Relaxed structures: Pb2SnS3

In Pb2SnS3, every Sn atom was replaced by Mg, Zn, Ge or Cd. Each began in the structure of Pb2SnS3, and the atoms and the lattice relaxed within its symmetry.

Pb2SnS3 (Amm2), relaxed in r2SCAN (VASP):
{"group": "Amm2", "cell": {"a": 12.61, "b": 4.139, "c": 11.904}, "sites": [["Pb", "2a", 0, 0, 0.1245], ["Pb", "2b", 0.5, 0, 0.8675], ["Pb", "4c", 0.3306, 0, 0.1263], ["S", "2a", 0, 0, 0.3536], ["S", "2b", 0.5, 0, 0.6432], ["S", "4c", 0.1653, 0, 0.6562], ["S", "4c", 0.3277, 0, 0.3538], ["Sn", "4c", 0.1644, 0, 0.8692]]}

Pb2SnS3 (Amm2), relaxed in PBEsol (GPAW):
{"group": "Amm2", "cell": {"a": 12.46, "b": 4.075, "c": 11.491}, "sites": [["Pb", "2a", 0, 0, 0.1204], ["Pb", "2b", 0.5, 0, 0.8706], ["Pb", "4c", 0.3303, 0, 0.1222], ["S", "2a", 0, 0, 0.359], ["S", "2b", 0.5, 0, 0.6386], ["S", "4c", 0.1652, 0, 0.6517], ["S", "4c", 0.3271, 0, 0.3588], ["Sn", "4c", 0.1644, 0, 0.873]]}

Pb2MgS3 (Amm2), unstable to distortion according to a learned potential, relaxed in PBEsol (GPAW):
{"group": "Amm2", "cell": {"a": 12.24, "b": 3.9, "c": 11.801}, "sites": [["Mg", "4c", 0.1591, 0, 0.8454], ["Pb", "2a", 0, 0, 0.1214], ["Pb", "2b", 0.5, 0, 0.8863], ["Pb", "4c", 0.3293, 0, 0.1335], ["S", "2a", 0, 0, 0.3586], ["S", "2b", 0.5, 0, 0.6649], ["S", "4c", 0.1653, 0, 0.6387], ["S", "4c", 0.3055, 0, 0.3669]]}

Pb2ZnS3 (Amm2), unstable to distortion according to a learned potential, relaxed in PBEsol (GPAW):
{"group": "Amm2", "cell": {"a": 11.967, "b": 3.806, "c": 12.044}, "sites": [["Pb", "2a", 0, 0, 0.071], ["Pb", "2b", 0.5, 0, 0.891], ["Pb", "4c", 0.3249, 0, 0.1355], ["S", "2a", 0, 0, 0.3752], ["S", "2b", 0.5, 0, 0.6766], ["S", "4c", 0.1567, 0, 0.6491], ["S", "4c", 0.2949, 0, 0.3704], ["Zn", "4c", 0.158, 0, 0.8381]]}

Pb2GeS3 (Amm2), unstable to distortion according to a learned potential, relaxed in PBEsol (GPAW):
{"group": "Amm2", "cell": {"a": 12.275, "b": 3.987, "c": 11.237}, "sites": [["Ge", "4c", 0.1593, 0, 0.8651], ["Pb", "2a", 0, 0, 0.1103], ["Pb", "2b", 0.5, 0, 0.8742], ["Pb", "4c", 0.3277, 0, 0.1204], ["S", "2a", 0, 0, 0.361], ["S", "2b", 0.5, 0, 0.6392], ["S", "4c", 0.1628, 0, 0.6575], ["S", "4c", 0.3173, 0, 0.3647]]}

Pb2CdS3 (Amm2), unstable to distortion according to a learned potential, relaxed in PBEsol (GPAW):
{"group": "Amm2", "cell": {"a": 12.308, "b": 3.942, "c": 11.72}, "sites": [["Cd", "4c", 0.1604, 0, 0.8496], ["Pb", "2a", 0, 0, 0.1193], ["Pb", "2b", 0.5, 0, 0.8854], ["Pb", "4c", 0.3297, 0, 0.1324], ["S", "2a", 0, 0, 0.3629], ["S", "2b", 0.5, 0, 0.6616], ["S", "4c", 0.1657, 0, 0.6334], ["S", "4c", 0.3114, 0, 0.3701]]}

Pb2GeS3 (Amm2), held on the lattice of Pb2SnS3, relaxed in r2SCAN (VASP):
{"group": "Amm2", "cell": {"a": 12.609, "b": 4.14, "c": 11.909}, "sites": [["Ge", "4c", 0.1589, 0, 0.8543], ["Pb", "2a", 0, 0, 0.1233], ["Pb", "2b", 0.5, 0, 0.8712], ["Pb", "4c", 0.3309, 0, 0.1316], ["S", "2a", 0, 0, 0.3523], ["S", "2b", 0.5, 0, 0.6471], ["S", "4c", 0.1635, 0, 0.6597], ["S", "4c", 0.3213, 0, 0.3575]]}

Pb2GeS3 (Amm2), held on the lattice of Pb2SnS3, relaxed in PBEsol (GPAW):
{"group": "Amm2", "cell": {"a": 12.46, "b": 4.075, "c": 11.49}, "sites": [["Ge", "4c", 0.1593, 0, 0.86], ["Pb", "2a", 0, 0, 0.1172], ["Pb", "2b", 0.5, 0, 0.8732], ["Pb", "4c", 0.3293, 0, 0.1262], ["S", "2a", 0, 0, 0.3572], ["S", "2b", 0.5, 0, 0.6421], ["S", "4c", 0.1635, 0, 0.6564], ["S", "4c", 0.3186, 0, 0.3625]]}
